Relaxed structures: PtNi3

Shear strain was applied to PtNi3 between [010] and [100]. The strain is the decrease of the right angle between them, in hundredths of a radian. Indices refer to the conventional cell of the ordered crystal (Cmmm). On the cubic axes of the simpler crystal in which Ni and Pt aren't told apart, [010] is of the type <100> and [100] is of the type <110>. Only the atoms relaxed in the strained cells.

PtNi3 (Cmmm), +1.5% shear strain between [010] and [100], spin-polarized, relaxed in PBE (GPAW):
{"group": "P2/m", "cell": {"a": 4.401, "b": 2.641, "c": 4.464, "beta": 108.78}, "sites": [["Ni", "1a", 0, 0, 0], ["Ni", "1e", 0.5, 0.5, 0], ["Ni", "1f", 0, 0.5, 0.5], ["Pt", "1g", 0.5, 0, 0.5]]}

PtNi3 (Cmmm), +3% shear strain between [010] and [100], spin-polarized, relaxed in PBE (GPAW):
{"group": "P2/m", "cell": {"a": 4.37, "b": 2.641, "c": 4.496, "beta": 108.79}, "sites": [["Ni", "1a", 0, 0, 0], ["Ni", "1e", 0.5, 0.5, 0], ["Ni", "1f", 0, 0.5, 0.5], ["Pt", "1g", 0.5, 0, 0.5]]}

PtNi3 (Cmmm), +4.5% shear strain between [010] and [100], spin-polarized, relaxed in PBE (GPAW):
{"group": "P2/m", "cell": {"a": 4.338, "b": 2.641, "c": 4.527, "beta": 108.8}, "sites": [["Ni", "1a", 0, 0, 0], ["Ni", "1e", 0.5, 0.5, 0], ["Ni", "1f", 0, 0.5, 0.5], ["Pt", "1g", 0.5, 0, 0.5]]}
